Relaxed structures: Ba2ZrO4

In Ba2ZrO4, one O atom in 20 (next to 2 Zr) was replaced by P, S or As. All runs used one cell of 35 atoms, in which the atoms and the lattice relaxed.

Ba2ZrO4 (I4/mmm), relaxed in r2SCAN+rVV10:
{"group": "I4/mmm", "cell": {"a": 4.181, "c": 13.429}, "sites": [["Ba", "4e", 0, 0, 0.3525], ["O", "4c", 0, 0.5, 0], ["O", "4e", 0, 0, 0.1576], ["Zr", "2a", 0, 0, 0]]}

P substituting for O (next to 2 Zr) in Ba2ZrO4 (I4/mmm), 1 in 20, spin-polarized, relaxed in HSE06:
{"group": "C2/m", "cell": {"a": 13.362, "b": 13.399, "c": 9.501, "beta": 133.34}, "sites": [["Ba", "4g", 0, 0.1466, 0], ["Ba", "8j", 0.1037, 0.349, 0.3837], ["Ba", "8j", 0.2003, 0.1486, 0.7971], ["O", "2c", 0, 0, 0.5], ["O", "4g", 0, 0.343, 0], ["O", "4i", 0.0878, 0, 0.8723], ["O", "4i", 0.12, 0.5, 0.9341], ["O", "4i", 0.1767, 0, 0.2661], ["O", "4i", 0.1909, 0.5, 0.3012], ["O", "8j", 0.1172, 0.1567, 0.423], ["O", "8j", 0.2244, 0.344, 0.8395], ["P", "2d", 0, 0.5, 0.5], ["Zr", "2b", 0, 0.5, 0], ["Zr", "4i", 0.1053, 0, 0.4066], ["Zr", "4i", 0.2286, 0.5, 0.8439]]}

P substituting for O (next to 2 Zr) in Ba2ZrO4 (I4/mmm), 1 in 20, spin-polarized, relaxed in PBEsol:
{"group": "C2/m", "cell": {"a": 13.308, "b": 13.311, "c": 9.459, "beta": 133.4}, "sites": [["Ba", "4h", 0, 0.3538, 0.5], ["Ba", "8j", 0.1034, 0.1507, 0.8838], ["Ba", "8j", 0.2005, 0.352, 0.297], ["O", "2b", 0, 0.5, 0], ["O", "4h", 0, 0.1584, 0.5], ["O", "4i", 0.0878, 0.5, 0.3723], ["O", "4i", 0.1193, 0, 0.4326], ["O", "4i", 0.1773, 0.5, 0.7674], ["O", "4i", 0.1912, 0, 0.8003], ["O", "8j", 0.1185, 0.3422, 0.9251], ["O", "8j", 0.2245, 0.1574, 0.3395], ["P", "2a", 0, 0, 0], ["Zr", "2c", 0, 0, 0.5], ["Zr", "4i", 0.1059, 0.5, 0.9076], ["Zr", "4i", 0.2275, 0, 0.3419]]}

P substituting for O (next to 2 Zr) in Ba2ZrO4 (I4/mmm), 1 in 20, spin-polarized, relaxed in r2SCAN:
{"group": "C2/m", "cell": {"a": 13.379, "b": 13.464, "c": 9.516, "beta": 133.4}, "sites": [["Ba", "4g", 0, 0.1468, 0], ["Ba", "8j", 0.1026, 0.3488, 0.3832], ["Ba", "8j", 0.1992, 0.1483, 0.7958], ["O", "2c", 0, 0, 0.5], ["O", "4g", 0, 0.3428, 0], ["O", "4i", 0.0882, 0, 0.873], ["O", "4i", 0.1195, 0.5, 0.9334], ["O", "4i", 0.177, 0, 0.2667], ["O", "4i", 0.1914, 0.5, 0.3014], ["O", "8j", 0.1154, 0.1568, 0.421], ["O", "8j", 0.2223, 0.3437, 0.8366], ["P", "2d", 0, 0.5, 0.5], ["Zr", "2b", 0, 0.5, 0], ["Zr", "4i", 0.1056, 0, 0.4067], ["Zr", "4i", 0.2278, 0.5, 0.8426]]}

P substituting for O (next to 2 Zr) in Ba2ZrO4 (I4/mmm), 1 in 20, spin-polarized, relaxed in r2SCAN+rVV10:
{"group": "C2/m", "cell": {"a": 13.321, "b": 13.426, "c": 9.478, "beta": 133.41}, "sites": [["Ba", "4g", 0, 0.1471, 0], ["Ba", "8j", 0.1017, 0.3486, 0.3831], ["Ba", "8j", 0.1985, 0.1484, 0.7949], ["O", "2c", 0, 0, 0.5], ["O", "4g", 0, 0.3425, 0], ["O", "4i", 0.0882, 0, 0.8732], ["O", "4i", 0.1194, 0.5, 0.9331], ["O", "4i", 0.1773, 0, 0.2672], ["O", "4i", 0.1916, 0.5, 0.3014], ["O", "8j", 0.1141, 0.1572, 0.4199], ["O", "8j", 0.2208, 0.3432, 0.8344], ["P", "2d", 0, 0.5, 0.5], ["Zr", "2b", 0, 0.5, 0], ["Zr", "4i", 0.1061, 0, 0.4072], ["Zr", "4i", 0.2276, 0.5, 0.8425]]}

S substituting for O (next to 2 Zr) in Ba2ZrO4 (I4/mmm), 1 in 20, relaxed in HSE06:
{"group": "C2/m", "cell": {"a": 13.329, "b": 13.403, "c": 9.459, "beta": 133.46}, "sites": [["Ba", "4h", 0, 0.3524, 0.5], ["Ba", "8j", 0.1048, 0.1499, 0.8892], ["Ba", "8j", 0.2012, 0.3503, 0.3001], ["O", "2b", 0, 0.5, 0], ["O", "4h", 0, 0.1566, 0.5], ["O", "4i", 0.0875, 0.5, 0.3765], ["O", "4i", 0.1143, 0, 0.4231], ["O", "4i", 0.1867, 0.5, 0.7799], ["O", "4i", 0.1926, 0, 0.7998], ["O", "8j", 0.1151, 0.343, 0.9198], ["O", "8j", 0.2302, 0.1564, 0.3469], ["S", "2a", 0, 0, 0], ["Zr", "2c", 0, 0, 0.5], ["Zr", "4i", 0.1052, 0.5, 0.9078], ["Zr", "4i", 0.2272, 0, 0.3411]]}

S substituting for O (next to 2 Zr) in Ba2ZrO4 (I4/mmm), 1 in 20, relaxed in PBEsol:
{"group": "C2/m", "cell": {"a": 13.282, "b": 13.307, "c": 9.424, "beta": 133.52}, "sites": [["Ba", "4g", 0, 0.1471, 0], ["Ba", "8j", 0.105, 0.3505, 0.389], ["Ba", "8j", 0.2014, 0.1494, 0.8004], ["O", "2c", 0, 0, 0.5], ["O", "4g", 0, 0.342, 0], ["O", "4i", 0.0871, 0, 0.8763], ["O", "4i", 0.1132, 0.5, 0.9211], ["O", "4i", 0.1881, 0, 0.2823], ["O", "4i", 0.1929, 0.5, 0.2986], ["O", "8j", 0.1165, 0.1583, 0.4215], ["O", "8j", 0.2312, 0.3423, 0.8485], ["S", "2d", 0, 0.5, 0.5], ["Zr", "2b", 0, 0.5, 0], ["Zr", "4i", 0.1056, 0, 0.4087], ["Zr", "4i", 0.2266, 0.5, 0.8399]]}

S substituting for O (next to 2 Zr) in Ba2ZrO4 (I4/mmm), 1 in 20, relaxed in r2SCAN:
{"group": "C2/m", "cell": {"a": 13.348, "b": 13.464, "c": 9.478, "beta": 133.52}, "sites": [["Ba", "4h", 0, 0.3523, 0.5], ["Ba", "8j", 0.1037, 0.1501, 0.8884], ["Ba", "8j", 0.2002, 0.3504, 0.299], ["O", "2b", 0, 0.5, 0], ["O", "4h", 0, 0.1568, 0.5], ["O", "4i", 0.0878, 0.5, 0.377], ["O", "4i", 0.1138, 0, 0.4223], ["O", "4i", 0.1869, 0.5, 0.7804], ["O", "4i", 0.193, 0, 0.7999], ["O", "8j", 0.1135, 0.3428, 0.918], ["O", "8j", 0.2286, 0.1567, 0.3448], ["S", "2a", 0, 0, 0], ["Zr", "2c", 0, 0, 0.5], ["Zr", "4i", 0.1055, 0.5, 0.908], ["Zr", "4i", 0.2267, 0, 0.3403]]}

S substituting for O (next to 2 Zr) in Ba2ZrO4 (I4/mmm), 1 in 20, relaxed in r2SCAN+rVV10:
{"group": "C2/m", "cell": {"a": 13.293, "b": 13.426, "c": 9.44, "beta": 133.53}, "sites": [["Ba", "4g", 0, 0.148, 0], ["Ba", "8j", 0.103, 0.3497, 0.3883], ["Ba", "8j", 0.1996, 0.1496, 0.7981], ["O", "2c", 0, 0, 0.5], ["O", "4g", 0, 0.3428, 0], ["O", "4i", 0.0878, 0, 0.8773], ["O", "4i", 0.1134, 0.5, 0.9217], ["O", "4i", 0.1874, 0, 0.2812], ["O", "4i", 0.1932, 0.5, 0.2997], ["O", "8j", 0.1124, 0.1576, 0.417], ["O", "8j", 0.2273, 0.3428, 0.8428], ["S", "2d", 0, 0.5, 0.5], ["Zr", "2b", 0, 0.5, 0], ["Zr", "4i", 0.1058, 0, 0.4083], ["Zr", "4i", 0.2265, 0.5, 0.84]]}

As substituting for O (next to 2 Zr) in Ba2ZrO4 (I4/mmm), 1 in 20, spin-polarized, relaxed in HSE06:
{"group": "C2/m", "cell": {"a": 13.314, "b": 13.391, "c": 9.56, "beta": 132.97}, "sites": [["As", "2a", 0, 0, 0], ["Ba", "4h", 0, 0.3537, 0.5], ["Ba", "8j", 0.1027, 0.1531, 0.8761], ["Ba", "8j", 0.2005, 0.3486, 0.3002], ["O", "2b", 0, 0.5, 0], ["O", "4h", 0, 0.1569, 0.5], ["O", "4i", 0.0788, 0.5, 0.3681], ["O", "4i", 0.1171, 0, 0.4279], ["O", "4i", 0.1899, 0, 0.7961], ["O", "4i", 0.1952, 0.5, 0.7881], ["O", "8j", 0.1212, 0.3432, 0.9272], ["O", "8j", 0.2456, 0.1563, 0.3743], ["Zr", "2c", 0, 0, 0.5], ["Zr", "4i", 0.1079, 0.5, 0.9112], ["Zr", "4i", 0.233, 0, 0.3523]]}

As substituting for O (next to 2 Zr) in Ba2ZrO4 (I4/mmm), 1 in 20, spin-polarized, relaxed in PBEsol:
{"group": "C2/m", "cell": {"a": 13.253, "b": 13.289, "c": 9.535, "beta": 133.1}, "sites": [["As", "2d", 0, 0.5, 0.5], ["Ba", "4g", 0, 0.146, 0], ["Ba", "8j", 0.1023, 0.3475, 0.3756], ["Ba", "8j", 0.2003, 0.1513, 0.7998], ["O", "2c", 0, 0, 0.5], ["O", "4g", 0, 0.3417, 0], ["O", "4i", 0.0773, 0, 0.869], ["O", "4i", 0.1167, 0.5, 0.927], ["O", "4i", 0.1905, 0.5, 0.2949], ["O", "4i", 0.2, 0, 0.2949], ["O", "8j", 0.1218, 0.1581, 0.4288], ["O", "8j", 0.2466, 0.3425, 0.876], ["Zr", "2b", 0, 0.5, 0], ["Zr", "4i", 0.1086, 0, 0.4125], ["Zr", "4i", 0.2317, 0.5, 0.8508]]}

As substituting for O (next to 2 Zr) in Ba2ZrO4 (I4/mmm), 1 in 20, spin-polarized, relaxed in r2SCAN:
{"group": "C2/m", "cell": {"a": 13.326, "b": 13.45, "c": 9.584, "beta": 133.08}, "sites": [["As", "2d", 0, 0.5, 0.5], ["Ba", "4g", 0, 0.1466, 0], ["Ba", "8j", 0.1013, 0.3469, 0.3752], ["Ba", "8j", 0.1992, 0.1512, 0.7985], ["O", "2c", 0, 0, 0.5], ["O", "4g", 0, 0.343, 0], ["O", "4i", 0.0789, 0, 0.8691], ["O", "4i", 0.1167, 0.5, 0.9274], ["O", "4i", 0.1906, 0.5, 0.2963], ["O", "4i", 0.1966, 0, 0.2902], ["O", "8j", 0.1191, 0.1571, 0.4251], ["O", "8j", 0.2438, 0.3433, 0.872], ["Zr", "2b", 0, 0.5, 0], ["Zr", "4i", 0.1082, 0, 0.4115], ["Zr", "4i", 0.232, 0.5, 0.8512]]}

As substituting for O (next to 2 Zr) in Ba2ZrO4 (I4/mmm), 1 in 20, spin-polarized, relaxed in r2SCAN+rVV10:
{"group": "C2/m", "cell": {"a": 13.263, "b": 13.412, "c": 9.548, "beta": 133.12}, "sites": [["As", "2d", 0, 0.5, 0.5], ["Ba", "4g", 0, 0.1469, 0], ["Ba", "8j", 0.1001, 0.3468, 0.3747], ["Ba", "8j", 0.1982, 0.1513, 0.7972], ["O", "2c", 0, 0, 0.5], ["O", "4g", 0, 0.3426, 0], ["O", "4i", 0.0788, 0, 0.8697], ["O", "4i", 0.1164, 0.5, 0.9269], ["O", "4i", 0.1909, 0.5, 0.2962], ["O", "4i", 0.1979, 0, 0.2921], ["O", "8j", 0.1177, 0.1574, 0.4239], ["O", "8j", 0.2424, 0.3428, 0.8701], ["Zr", "2b", 0, 0.5, 0], ["Zr", "4i", 0.1088, 0, 0.412], ["Zr", "4i", 0.2318, 0.5, 0.851]]}
